Relaxed structures: Sc2InGaO6

Biaxial strain was applied to Sc2InGaO6 in the (001) plane. Positive strain is tensile. Indices refer to the conventional cell of the ordered crystal (Cm). The atoms and the rest of the lattice relaxed, so that the only stress is the imposed one.

Sc2InGaO6 (Cm), -1.2% biaxial strain in the (001) plane, relaxed in PBEsol (VASP):
{"group": "Cm", "cell": {"a": 11.245, "b": 3.113, "c": 6.88, "beta": 104.14}, "sites": [["Ga", "2a", 0.3517, 0, 0.6552], ["In", "2a", 0.1498, 0.5, 0.3402], ["O", "2a", 0.0174, 0.5, 0.7936], ["O", "2a", 0.1656, 0, 0.5492], ["O", "2a", 0.2114, 0, 0.1453], ["O", "2a", 0.2872, 0.5, 0.8527], ["O", "2a", 0.3518, 0.5, 0.4794], ["O", "2a", 0.4703, 0, 0.1939], ["Sc", "2a", 0.1348, 0, 0.8308], ["Sc", "2a", 0.3601, 0.5, 0.1597]]}

Sc2InGaO6 (Cm), +1.2% biaxial strain in the (001) plane, relaxed in PBEsol (VASP):
{"group": "Cm", "cell": {"a": 11.519, "b": 3.189, "c": 6.789, "beta": 106.35}, "sites": [["Ga", "2a", 0.3514, 0, 0.66], ["In", "2a", 0.1502, 0.5, 0.3318], ["O", "2a", 0.0197, 0.5, 0.7925], ["O", "2a", 0.1674, 0, 0.5428], ["O", "2a", 0.2113, 0, 0.1432], ["O", "2a", 0.2872, 0.5, 0.8543], ["O", "2a", 0.3497, 0.5, 0.4842], ["O", "2a", 0.4678, 0, 0.2006], ["Sc", "2a", 0.1335, 0, 0.8234], ["Sc", "2a", 0.3617, 0.5, 0.1672]]}

Sc2InGaO6 (Cm), +2.4% biaxial strain in the (001) plane, relaxed in PBEsol (VASP):
{"group": "Cm", "cell": {"a": 11.657, "b": 3.227, "c": 6.743, "beta": 107.4}, "sites": [["Ga", "2a", 0.1487, 0.5, 0.338], ["In", "2a", 0.3498, 0, 0.6724], ["O", "2a", 0.0329, 0.5, 0.7958], ["O", "2a", 0.1512, 0, 0.5136], ["O", "2a", 0.2128, 0, 0.1448], ["O", "2a", 0.2888, 0.5, 0.8578], ["O", "2a", 0.3317, 0.5, 0.4601], ["O", "2a", 0.4795, 0, 0.2082], ["Sc", "2a", 0.1372, 0, 0.8293], ["Sc", "2a", 0.3674, 0.5, 0.1801]]}

Sc2InGaO6 (Cm), +2.4% biaxial strain in the (001) plane, other dimensions held, relaxed in PBEsol (VASP):
{"group": "Cm", "cell": {"a": 11.655, "b": 3.227, "c": 6.846, "beta": 105.61}, "sites": [["Ga", "2a", 0.3553, 0, 0.6464], ["In", "2a", 0.1486, 0.5, 0.3348], ["O", "2a", 0.0191, 0.5, 0.785], ["O", "2a", 0.1736, 0, 0.5462], ["O", "2a", 0.2089, 0, 0.1473], ["O", "2a", 0.2801, 0.5, 0.8618], ["O", "2a", 0.3493, 0.5, 0.4808], ["O", "2a", 0.467, 0, 0.2055], ["Sc", "2a", 0.1373, 0, 0.8273], ["Sc", "2a", 0.3608, 0.5, 0.1648]]}
